Relaxed structures: TiMo3Se4Te4

In TiMo3Se4Te4, one Se atom in 12 (site 2 of 4) was replaced by S or Bi. All runs used one cell of 36 atoms, in which the atoms and the lattice relaxed.

S substituting for Se (site 2 of 4) in TiMo3Se4Te4 (P3m1), 1 in 12, relaxed in r2SCAN+rVV10:
{"group": "P31m", "cell": {"a": 5.998, "c": 26.937}, "sites": [["Mo", "1a", 0, 0, 0.1281], ["Mo", "2b", "1/3", "2/3", 0.1282], ["Mo", "3c", 0, 0.6667, 0.3763], ["Mo", "3c", 0, 0.6739, 0.8608], ["S", "1a", 0, 0, 0.8075], ["Se", "1a", 0, 0, 0.3175], ["Se", "2b", "1/3", "2/3", 0.3175], ["Se", "2b", "1/3", "2/3", 0.8022], ["Se", "3c", 0, 0.6665, 0.568], ["Se", "3c", 0, 0.6672, 0.6871], ["Te", "1a", 0, 0, 0.4447], ["Te", "1a", 0, 0, 0.9309], ["Te", "2b", "1/3", "2/3", 0.4447], ["Te", "2b", "1/3", "2/3", 0.9284], ["Te", "3c", 0, 0.6664, 0.0605], ["Te", "3c", 0, 0.6667, 0.1959], ["Ti", "1a", 0, 0, 0.6277], ["Ti", "2b", "1/3", "2/3", 0.6278]]}

S substituting for Se (site 2 of 4) in TiMo3Se4Te4 (P3m1), 1 in 12, relaxed in rVV10:
{"group": "P31m", "cell": {"a": 6.089, "c": 27.005}, "sites": [["Mo", "1a", 0, 0, 0.128], ["Mo", "2b", "1/3", "2/3", 0.1281], ["Mo", "3c", 0, 0.6666, 0.3766], ["Mo", "3c", 0, 0.6744, 0.8604], ["S", "1a", 0, 0, 0.8066], ["Se", "1a", 0, 0, 0.317], ["Se", "2b", "1/3", "2/3", 0.317], ["Se", "2b", "1/3", "2/3", 0.8009], ["Se", "3c", 0, 0.6667, 0.6879], ["Se", "3c", 0, 0.667, 0.5673], ["Te", "1a", 0, 0, 0.446], ["Te", "1a", 0, 0, 0.9317], ["Te", "2b", "1/3", "2/3", 0.446], ["Te", "2b", "1/3", "2/3", 0.929], ["Te", "3c", 0, 0.6664, 0.0594], ["Te", "3c", 0, 0.6668, 0.1968], ["Ti", "1a", 0, 0, 0.6285], ["Ti", "2b", "1/3", "2/3", 0.6275]]}

Bi substituting for Se (site 2 of 4) in TiMo3Se4Te4 (P3m1), 1 in 12, relaxed in r2SCAN+rVV10:
{"group": "P31m", "cell": {"a": 6.052, "c": 26.805}, "sites": [["Bi", "1a", 0, 0, 0.2002], ["Mo", "1a", 0, 0, 0.8705], ["Mo", "2b", "1/3", "2/3", 0.8711], ["Mo", "3c", 0, 0.3333, 0.6228], ["Mo", "3c", 0, 0.3914, 0.1384], ["Se", "1a", 0, 0, 0.6815], ["Se", "2b", "1/3", "2/3", 0.2013], ["Se", "2b", "1/3", "2/3", 0.6815], ["Se", "3c", 0, 0.3323, 0.3129], ["Se", "3c", 0, 0.333, 0.4316], ["Te", "1a", 0, 0, 0.0866], ["Te", "1a", 0, 0, 0.5545], ["Te", "2b", "1/3", "2/3", 0.0653], ["Te", "2b", "1/3", "2/3", 0.5545], ["Te", "3c", 0, 0.3317, 0.9384], ["Te", "3c", 0, 0.334, 0.8033], ["Ti", "1a", 0, 0, 0.3731], ["Ti", "2b", "1/3", "2/3", 0.3719]]}

Bi substituting for Se (site 2 of 4) in TiMo3Se4Te4 (P3m1), 1 in 12, relaxed in rVV10:
{"group": "P31m", "cell": {"a": 6.143, "c": 26.93}, "sites": [["Bi", "1a", 0, 0, 0.2012], ["Mo", "1a", 0, 0, 0.8703], ["Mo", "2b", "1/3", "2/3", 0.8709], ["Mo", "3c", 0, 0.3332, 0.6227], ["Mo", "3c", 0, 0.3927, 0.1381], ["Se", "1a", 0, 0, 0.6822], ["Se", "2b", "1/3", "2/3", 0.2019], ["Se", "2b", "1/3", "2/3", 0.6821], ["Se", "3c", 0, 0.3315, 0.313], ["Se", "3c", 0, 0.3337, 0.4328], ["Te", "1a", 0, 0, 0.0858], ["Te", "1a", 0, 0, 0.5535], ["Te", "2b", "1/3", "2/3", 0.0638], ["Te", "2b", "1/3", "2/3", 0.5535], ["Te", "3c", 0, 0.3315, 0.9391], ["Te", "3c", 0, 0.3341, 0.8022], ["Ti", "1a", 0, 0, 0.3745], ["Ti", "2b", "1/3", "2/3", 0.3721]]}
